Relaxed structures: Zn2HfSnO6

In Zn2HfSnO6, one Zn atom in 8 (site 2 of 2) was replaced by Al, Cd or In. All runs used one cell of 40 atoms, in which the atoms and the lattice relaxed.

Al substituting for Zn (site 2 of 2) in Zn2HfSnO6 (R3), 1 in 8, relaxed in r2SCAN (VASP):
{"group": "R3", "cell": {"a": 10.539, "c": 14.193}, "sites": [["Al", "3a", 0, 0, 0.8028], ["Hf", "3a", 0, 0, 0.502], ["Hf", "9b", 0.1635, 0.3348, 0.8353], ["O", "9b", 0.0024, 0.1619, 0.7448], ["O", "9b", 0.0027, 0.6488, 0.4002], ["O", "9b", 0.0035, 0.3497, 0.9078], ["O", "9b", 0.0072, 0.8597, 0.8956], ["O", "9b", 0.0077, 0.8232, 0.2392], ["O", "9b", 0.015, 0.1596, 0.4047], ["O", "9b", 0.156, 0.4724, 0.7345], ["O", "9b", 0.1704, 0.6812, 0.2363], ["Sn", "3a", 0, 0, 0.0115], ["Sn", "9b", 0.1691, 0.8288, 0.3343], ["Zn", "3a", 0, 0, 0.2877], ["Zn", "9b", 0.1675, 0.826, 0.6159], ["Zn", "9b", 0.1682, 0.8276, 0.113]]}

Al substituting for Zn (site 2 of 2) in Zn2HfSnO6 (R3), 1 in 8, relaxed in PBEsol (VASP):
{"group": "R3", "cell": {"a": 10.535, "c": 14.182}, "sites": [["Al", "3a", 0, 0, 0.8029], ["Hf", "3a", 0, 0, 0.5013], ["Hf", "9b", 0.1633, 0.3355, 0.8356], ["O", "9b", 0.0026, 0.348, 0.9082], ["O", "9b", 0.0027, 0.6475, 0.3998], ["O", "9b", 0.004, 0.1631, 0.7448], ["O", "9b", 0.0071, 0.8594, 0.8958], ["O", "9b", 0.0082, 0.8235, 0.2392], ["O", "9b", 0.014, 0.1589, 0.4044], ["O", "9b", 0.157, 0.4746, 0.7357], ["O", "9b", 0.1703, 0.6816, 0.2356], ["Sn", "3a", 0, 0, 0.0114], ["Sn", "9b", 0.1699, 0.8293, 0.3345], ["Zn", "3a", 0, 0, 0.2867], ["Zn", "9b", 0.1663, 0.8252, 0.6158], ["Zn", "9b", 0.1671, 0.8262, 0.1128]]}

Cd substituting for Zn (site 2 of 2) in Zn2HfSnO6 (R3), 1 in 8, relaxed in r2SCAN (VASP):
{"group": "R3", "cell": {"a": 10.62, "c": 14.213}, "sites": [["Cd", "3a", 0, 0, 0.7731], ["Hf", "3a", 0, 0, 0.5041], ["Hf", "9b", 0.1676, 0.8301, 0.835], ["O", "9b", 0.0063, 0.6826, 0.7405], ["O", "9b", 0.0073, 0.1547, 0.4059], ["O", "9b", 0.0088, 0.8483, 0.9071], ["O", "9b", 0.009, 0.8275, 0.2404], ["O", "9b", 0.0093, 0.3228, 0.2379], ["O", "9b", 0.0133, 0.2035, 0.7351], ["O", "9b", 0.1727, 0.0172, 0.072], ["O", "9b", 0.1738, 0.1576, 0.5767], ["Sn", "3a", 0, 0, 0.9984], ["Sn", "9b", 0.004, 0.5021, 0.9985], ["Zn", "3a", 0, 0, 0.2882], ["Zn", "9b", 0, 0.4968, 0.2847], ["Zn", "9b", 0.0004, 0.4984, 0.7744]]}

Cd substituting for Zn (site 2 of 2) in Zn2HfSnO6 (R3), 1 in 8, relaxed in PBEsol (VASP):
{"group": "R3", "cell": {"a": 10.613, "c": 14.2}, "sites": [["Cd", "3a", 0, 0, 0.7733], ["Hf", "3a", 0, 0, 0.5043], ["Hf", "9b", 0.1672, 0.8298, 0.835], ["O", "9b", 0.0067, 0.6822, 0.7407], ["O", "9b", 0.0069, 0.1542, 0.406], ["O", "9b", 0.0082, 0.8476, 0.907], ["O", "9b", 0.0089, 0.828, 0.2401], ["O", "9b", 0.0095, 0.3231, 0.2375], ["O", "9b", 0.0138, 0.2032, 0.7351], ["O", "9b", 0.1735, 0.0176, 0.0719], ["O", "9b", 0.1738, 0.158, 0.5766], ["Sn", "3a", 0, 0, 0.9984], ["Sn", "9b", 0.004, 0.5024, 0.9987], ["Zn", "3a", 0, 0, 0.2884], ["Zn", "9b", 0.0003, 0.4968, 0.2849], ["Zn", "9b", 0.0006, 0.4978, 0.7749]]}

In substituting for Zn (site 2 of 2) in Zn2HfSnO6 (R3), 1 in 8, relaxed in r2SCAN (VASP):
{"group": "R3", "cell": {"a": 10.648, "c": 14.261}, "sites": [["Hf", "3a", 0, 0, 0.5042], ["Hf", "9b", 0.1708, 0.3423, 0.8359], ["In", "3a", 0, 0, 0.7844], ["O", "9b", 0.0076, 0.6553, 0.4047], ["O", "9b", 0.0076, 0.3238, 0.2401], ["O", "9b", 0.008, 0.827, 0.2414], ["O", "9b", 0.0095, 0.8524, 0.9034], ["O", "9b", 0.0102, 0.1557, 0.4058], ["O", "9b", 0.0121, 0.1939, 0.7369], ["O", "9b", 0.1734, 0.4912, 0.7388], ["O", "9b", 0.1751, 0.6838, 0.2408], ["Sn", "3a", 0, 0, 0.0025], ["Sn", "9b", 0.0017, 0.5013, 0.9987], ["Zn", "3a", 0, 0, 0.2912], ["Zn", "9b", 0.1665, 0.3338, 0.6166], ["Zn", "9b", 0.1687, 0.831, 0.1056]]}

In substituting for Zn (site 2 of 2) in Zn2HfSnO6 (R3), 1 in 8, relaxed in PBEsol (VASP):
{"group": "R3", "cell": {"a": 10.641, "c": 14.249}, "sites": [["Hf", "3a", 0, 0, 0.5042], ["Hf", "9b", 0.1707, 0.3422, 0.8362], ["In", "3a", 0, 0, 0.7846], ["O", "9b", 0.0071, 0.6544, 0.4044], ["O", "9b", 0.0076, 0.3246, 0.2398], ["O", "9b", 0.0086, 0.8279, 0.2408], ["O", "9b", 0.0092, 0.852, 0.9031], ["O", "9b", 0.0092, 0.155, 0.4057], ["O", "9b", 0.0132, 0.1941, 0.7366], ["O", "9b", 0.1725, 0.4902, 0.7385], ["O", "9b", 0.1745, 0.6834, 0.2403], ["Sn", "3a", 0, 0, 0.0027], ["Sn", "9b", 0.0017, 0.5011, 0.9988], ["Zn", "3a", 0, 0, 0.2915], ["Zn", "9b", 0.1667, 0.3338, 0.6178], ["Zn", "9b", 0.1682, 0.8309, 0.1064]]}
